Relaxed structures: LiGaS2

The Li and Ga atoms of LiGaS2 were arranged in different patterns on the sites that they share. All patterns used one cell of 16 atoms with 8 of these sites, and the atoms and the lattice relaxed.

LiGaS2 (Cm), relaxed in PBEsol (GPAW):
{"group": "Cm", "cell": {"a": 6.564, "b": 3.792, "c": 6.782, "beta": 108.8}, "sites": [["Ga", "2a", 0.4147, 0.5, 0.2752], ["Li", "2a", 0.4325, 0, 0.8291], ["S", "2a", 0.3005, 0, 0.4326], ["S", "2a", 0.3019, 0.5, 0.9371]]}
